Relaxed structures: TaW4MoAs6

A uniaxial stress strained TaW4MoAs6 along [0001]. Positive strain is tensile. Indices refer to the conventional cell of the ordered crystal (P3m1). The atoms and the rest of the lattice relaxed, so that the only stress is the imposed one.

TaW4MoAs6 (P3m1), -1.6% uniaxial strain along [0001], relaxed in r2SCAN (VASP):
{"group": "P3m1", "cell": {"a": 3.083, "c": 25.88}, "sites": [["As", "1b", "1/3", "2/3", 0.0145], ["As", "1b", "1/3", "2/3", 0.3448], ["As", "1b", "1/3", "2/3", 0.6845], ["As", "1c", "2/3", "1/3", 0.1796], ["As", "1c", "2/3", "1/3", 0.5092], ["As", "1c", "2/3", "1/3", 0.8494], ["Mo", "1b", "1/3", "2/3", 0.4423], ["Ta", "1c", "2/3", "1/3", 0.6086], ["W", "1b", "1/3", "2/3", 0.1118], ["W", "1b", "1/3", "2/3", 0.7815], ["W", "1c", "2/3", "1/3", 0.2769], ["W", "1c", "2/3", "1/3", 0.9468]]}

TaW4MoAs6 (P3m1), -1.6% uniaxial strain along [0001], relaxed in PBEsol (VASP):
{"group": "P3m1", "cell": {"a": 3.0, "c": 26.295}, "sites": [["As", "1b", "1/3", "2/3", 0.0155], ["As", "1b", "1/3", "2/3", 0.3464], ["As", "1b", "1/3", "2/3", 0.6851], ["As", "1c", "2/3", "1/3", 0.1807], ["As", "1c", "2/3", "1/3", 0.5099], ["As", "1c", "2/3", "1/3", 0.8501], ["Mo", "1b", "1/3", "2/3", 0.4415], ["Ta", "1c", "2/3", "1/3", 0.6077], ["W", "1b", "1/3", "2/3", 0.1109], ["W", "1b", "1/3", "2/3", 0.7804], ["W", "1c", "2/3", "1/3", 0.2761], ["W", "1c", "2/3", "1/3", 0.9456]]}

TaW4MoAs6 (P3m1), -0.8% uniaxial strain along [0001], relaxed in r2SCAN (VASP):
{"group": "P3m1", "cell": {"a": 3.069, "c": 26.091}, "sites": [["As", "1b", "1/3", "2/3", 0.0146], ["As", "1b", "1/3", "2/3", 0.3449], ["As", "1b", "1/3", "2/3", 0.6848], ["As", "1c", "2/3", "1/3", 0.1797], ["As", "1c", "2/3", "1/3", 0.5092], ["As", "1c", "2/3", "1/3", 0.8495], ["Mo", "1b", "1/3", "2/3", 0.4422], ["Ta", "1c", "2/3", "1/3", 0.6085], ["W", "1b", "1/3", "2/3", 0.1117], ["W", "1b", "1/3", "2/3", 0.7815], ["W", "1c", "2/3", "1/3", 0.2767], ["W", "1c", "2/3", "1/3", 0.9467]]}

TaW4MoAs6 (P3m1), -0.8% uniaxial strain along [0001], relaxed in PBEsol (VASP):
{"group": "P3m1", "cell": {"a": 2.986, "c": 26.508}, "sites": [["As", "1b", "1/3", "2/3", 0.0157], ["As", "1b", "1/3", "2/3", 0.3466], ["As", "1b", "1/3", "2/3", 0.6852], ["As", "1c", "2/3", "1/3", 0.1809], ["As", "1c", "2/3", "1/3", 0.51], ["As", "1c", "2/3", "1/3", 0.8503], ["Mo", "1b", "1/3", "2/3", 0.4414], ["Ta", "1c", "2/3", "1/3", 0.6075], ["W", "1b", "1/3", "2/3", 0.1108], ["W", "1b", "1/3", "2/3", 0.7803], ["W", "1c", "2/3", "1/3", 0.2759], ["W", "1c", "2/3", "1/3", 0.9454]]}

TaW4MoAs6 (P3m1), +0.8% uniaxial strain along [0001], relaxed in r2SCAN (VASP):
{"group": "P3m1", "cell": {"a": 3.039, "c": 26.512}, "sites": [["As", "1b", "1/3", "2/3", 0.015], ["As", "1b", "1/3", "2/3", 0.3451], ["As", "1b", "1/3", "2/3", 0.6853], ["As", "1c", "2/3", "1/3", 0.1799], ["As", "1c", "2/3", "1/3", 0.5092], ["As", "1c", "2/3", "1/3", 0.8499], ["Mo", "1b", "1/3", "2/3", 0.4419], ["Ta", "1c", "2/3", "1/3", 0.6081], ["W", "1b", "1/3", "2/3", 0.1114], ["W", "1b", "1/3", "2/3", 0.7816], ["W", "1c", "2/3", "1/3", 0.2762], ["W", "1c", "2/3", "1/3", 0.9465]]}

TaW4MoAs6 (P3m1), +0.8% uniaxial strain along [0001], relaxed in PBEsol (VASP):
{"group": "P3m1", "cell": {"a": 2.962, "c": 26.936}, "sites": [["As", "1b", "1/3", "2/3", 0.0159], ["As", "1b", "1/3", "2/3", 0.3469], ["As", "1b", "1/3", "2/3", 0.6853], ["As", "1c", "2/3", "1/3", 0.1811], ["As", "1c", "2/3", "1/3", 0.5101], ["As", "1c", "2/3", "1/3", 0.8505], ["Mo", "1b", "1/3", "2/3", 0.4413], ["Ta", "1c", "2/3", "1/3", 0.6073], ["W", "1b", "1/3", "2/3", 0.1106], ["W", "1b", "1/3", "2/3", 0.7801], ["W", "1c", "2/3", "1/3", 0.2757], ["W", "1c", "2/3", "1/3", 0.9453]]}

TaW4MoAs6 (P3m1), +1.6% uniaxial strain along [0001], relaxed in r2SCAN (VASP):
{"group": "P3m1", "cell": {"a": 3.025, "c": 26.722}, "sites": [["As", "1b", "1/3", "2/3", 0.0151], ["As", "1b", "1/3", "2/3", 0.3453], ["As", "1b", "1/3", "2/3", 0.6854], ["As", "1c", "2/3", "1/3", 0.18], ["As", "1c", "2/3", "1/3", 0.5092], ["As", "1c", "2/3", "1/3", 0.8501], ["Mo", "1b", "1/3", "2/3", 0.4418], ["Ta", "1c", "2/3", "1/3", 0.6079], ["W", "1b", "1/3", "2/3", 0.1113], ["W", "1b", "1/3", "2/3", 0.7816], ["W", "1c", "2/3", "1/3", 0.276], ["W", "1c", "2/3", "1/3", 0.9463]]}

TaW4MoAs6 (P3m1), +1.6% uniaxial strain along [0001], relaxed in PBEsol (VASP):
{"group": "P3m1", "cell": {"a": 2.953, "c": 27.15}, "sites": [["As", "1b", "1/3", "2/3", 0.016], ["As", "1b", "1/3", "2/3", 0.3469], ["As", "1b", "1/3", "2/3", 0.6854], ["As", "1c", "2/3", "1/3", 0.1811], ["As", "1c", "2/3", "1/3", 0.5102], ["As", "1c", "2/3", "1/3", 0.8506], ["Mo", "1b", "1/3", "2/3", 0.4412], ["Ta", "1c", "2/3", "1/3", 0.6073], ["W", "1b", "1/3", "2/3", 0.1105], ["W", "1b", "1/3", "2/3", 0.7801], ["W", "1c", "2/3", "1/3", 0.2755], ["W", "1c", "2/3", "1/3", 0.9452]]}

TaW4MoAs6 (P3m1), +1.6% uniaxial strain along [0001], other dimensions held, relaxed in r2SCAN (VASP):
{"group": "P3m1", "cell": {"a": 3.054, "c": 26.722}, "sites": [["As", "1b", "1/3", "2/3", 0.0148], ["As", "1b", "1/3", "2/3", 0.3447], ["As", "1b", "1/3", "2/3", 0.6853], ["As", "1c", "2/3", "1/3", 0.1796], ["As", "1c", "2/3", "1/3", 0.5089], ["As", "1c", "2/3", "1/3", 0.8498], ["Mo", "1b", "1/3", "2/3", 0.442], ["Ta", "1c", "2/3", "1/3", 0.6083], ["W", "1b", "1/3", "2/3", 0.1115], ["W", "1b", "1/3", "2/3", 0.782], ["W", "1c", "2/3", "1/3", 0.2762], ["W", "1c", "2/3", "1/3", 0.9467]]}

TaW4MoAs6 (P3m1), +1.6% uniaxial strain along [0001], other dimensions held, relaxed in PBEsol (VASP):
{"group": "P3m1", "cell": {"a": 2.973, "c": 27.15}, "sites": [["As", "1b", "1/3", "2/3", 0.0159], ["As", "1b", "1/3", "2/3", 0.3466], ["As", "1b", "1/3", "2/3", 0.6854], ["As", "1c", "2/3", "1/3", 0.1809], ["As", "1c", "2/3", "1/3", 0.5099], ["As", "1c", "2/3", "1/3", 0.8506], ["Mo", "1b", "1/3", "2/3", 0.4413], ["Ta", "1c", "2/3", "1/3", 0.6074], ["W", "1b", "1/3", "2/3", 0.1106], ["W", "1b", "1/3", "2/3", 0.7804], ["W", "1c", "2/3", "1/3", 0.2756], ["W", "1c", "2/3", "1/3", 0.9455]]}
